Computed properties of HfTi3Si2Ta2 (Pm)

This crystal was built from HfTi3Si2Ge2 (Pm; itself made from TiSi by substitution) by replacing Ge by Ta.

Structure relaxed by r2SCAN in the program VASP. Relaxed separately: the machine-learned potential PET-OMAD-S.

Computing times, on virtual CPUs of a shared server
Method | k-points | One run
r2SCAN (VASP) | 7×9×5 | not given
r2SCAN (GPAW) | 7×9×5 | 4.9 min on 8 CPUs
LAK (VASP) | 7×9×5 | not given
PET-OMAD-S | n/a | under 1 s on 1 CPU
One run is the wall time to compute the 8-atom cell from scratch, at fixed geometry with those k-points, plus any analysis of its bands, orbitals and charges, which differs between methods.

An atom moved by 1.0 Å as the cell relaxed, so its bonds may not be those that it was built with. The cell's proportions changed by 76% as it relaxed. The density of states is a broadened average over interpolated bands, and can be 20% or more from the value at the Fermi level itself.

The crystal is monoclinic (Pm). Its primitive cell in extended XYZ format, in Å:
8
Lattice="6.492 0 2.1715 0 3.6198 0 3.5262 0 7.0788" pbc="T T T"
Si 4.895 0 3.449
Si 7.637 1.81 6.637
Ti 7.396 0 4.812
Ti 5.248 1.81 5.31
Ti 3.356 1.81 2.35
Ta 5.901 0 7.379
Ta 6.716 1.81 2.79
Hf 2.78 0 5.564

Property | r2SCAN | PET-OMAD-S
Formation energy (eV/atom) | −0.388 | −0.418
Volume per atom (Å³) | 17.33 | 16.91
Bulk modulus (GPa) | n/a | 137
Density of states at E_F (states/eV per atom) | 0.93 | n/a

It has no band gap in r2SCAN, and the states at the Fermi level are mainly Ti d and Ta d.

At 0 K, PET-OMAD-S finds no imaginary vibration in a supercell of 32 atoms.